Nb5Pd (Cmmm)

The starting structure is a calculated one from the Alexandria database (agm001193794).

Structure relaxed by r2SCAN in our DFT code. Relaxed separately: the hybrid HSE06 (our DFT code), PBEsol (our DFT code) and the machine-learned potential PET-OMat-S.

Computing times, on virtual CPUs of a shared AMD EPYC server
Method | k-points | One run
r2SCAN (our DFT code) | 9×9×12 | 62 s on 1 CPU
r2SCAN (GPAW) | 9×9×12 | not given
PBEsol (our DFT code) | 9×9×12 | 50 s on 1 CPU
r2SCAN+D3(BJ) (our DFT code) | 9×9×12 | 45 s on 1 CPU
HSE06 (our DFT code) | 7×7×10 | 41 s on 6 CPUs
PET-OMat-S | n/a | under 1 s on 1 CPU
One run is the wall time to compute the 6-atom cell from scratch, at fixed geometry with those k-points, plus any analysis of its bands, orbitals and charges, which differs between methods.

HSE06 tends to make a metal's bands too wide and its moments too large, so a GGA is often nearer to measurement. The density of states is a broadened average over interpolated bands, and can be 20% or more from the value at the Fermi level itself.

data_Nb5Pd
_symmetry_space_group_name_H-M 'Cmmm'
_symmetry_Int_Tables_number 65
_cell_length_a 4.66
_cell_length_b 13.513
_cell_length_c 3.319
_cell_angle_alpha 90
_cell_angle_beta 90
_cell_angle_gamma 90
loop_
_atom_site_label
_atom_site_fract_x
_atom_site_fract_y
_atom_site_fract_z
Nb1 0 0 0
Nb2 0 0.3313 0
Nb3 0 0.1631 0.5
Pd1 0 0.5 0.5

Property | r2SCAN | HSE06 | PBEsol | PET-OMat-S
Formation energy (eV/atom) | −0.103 | −0.129 | −0.108 | −0.099
Volume per atom (Å³) | 17.42 | 17.22 | 16.98 | 17.77
Bulk modulus (GPa) | n/a | 190 | 193 | 178
Density of states at E_F (states/eV per atom) | 0.83 | 0.64 | 0.85 | n/a
Shear modulus (GPa) | n/a | n/a | 68 | 48
Debye temperature from elasticity (K) | n/a | n/a | 352 | 298
Highest phonon at Γ (cm⁻¹) | 237 | 239 | 241 | 224

It has no band gap in r2SCAN, and the states at the Fermi level are mainly Nb d. It has none in HSE06 either.

At 0 K, r2SCAN finds no imaginary vibration at the zone centre.